TaRh2Al3 (P4/mmm)

This crystal was derived from NbRh2Al3 (P4/mmm) by replacing Nb by Ta.

How was it computed?
We optimised the atoms and lattice with plane-wave r2SCAN in our DFT code, keeping the symmetry. For comparison we relaxed it with the hybrid HSE06 (our DFT code) and PBEsol (our DFT code).

Computing times, on virtual CPUs of a shared AMD EPYC server
Method | k-points | One run
r2SCAN (our DFT code) | 12×12×4 | 39 s on 1 CPU
r2SCAN (VASP) | 12×12×4 | not given
PBEsol (our DFT code) | 12×12×4 | 19 s on 1 CPU
SCAN (VASP) | 12×12×4 | not given
HSE06 (our DFT code) | 10×10×3 | 50 s on 2 CPUs
One run is the wall time to compute the 6-atom cell from scratch, at fixed geometry with those k-points, plus any analysis of its bands, orbitals and charges, which differs between methods.

HSE06 tends to make a metal's bands too wide and its moments too large, so a GGA is often nearer to measurement. The density of states is a broadened average over interpolated bands, and can be 20% or more from the value at the Fermi level itself.

Where are the atoms?
data_TaRh2Al3
_symmetry_space_group_name_H-M 'P4/mmm'
_symmetry_Int_Tables_number 123
_cell_length_a 2.939
_cell_length_b 2.939
_cell_length_c 9.94
_cell_angle_alpha 90
_cell_angle_beta 90
_cell_angle_gamma 90
loop_
_atom_site_label
_atom_site_fract_x
_atom_site_fract_y
_atom_site_fract_z
Al1 0.5 0.5 0.5
Al2 0.5 0.5 0.1971
Ta1 0 0 0
Rh1 0 0 0.3473

What is known of its stability?
At 0 K, PBEsol finds no imaginary vibration at the zone centre.

What does the calculation predict?
Property | Method and value
Formation energy (eV/atom) | r2SCAN gives −0.865, HSE06 gives −0.995, PBEsol gives −0.792
Volume per atom (Å³) | r2SCAN gives 14.31, HSE06 gives 14.22, PBEsol gives 14.20
Bulk modulus (GPa) | PBEsol gives 191
Density of states at E_F (states/eV per atom) | r2SCAN gives 0.33, HSE06 gives 0.27, PBEsol gives 0.36
Shear modulus (GPa) | PBEsol gives 98
Debye temperature from elasticity (K) | PBEsol gives 449

It has no band gap in r2SCAN, and the states at the Fermi level are mainly Rh d and Ta d. It has none in HSE06 either.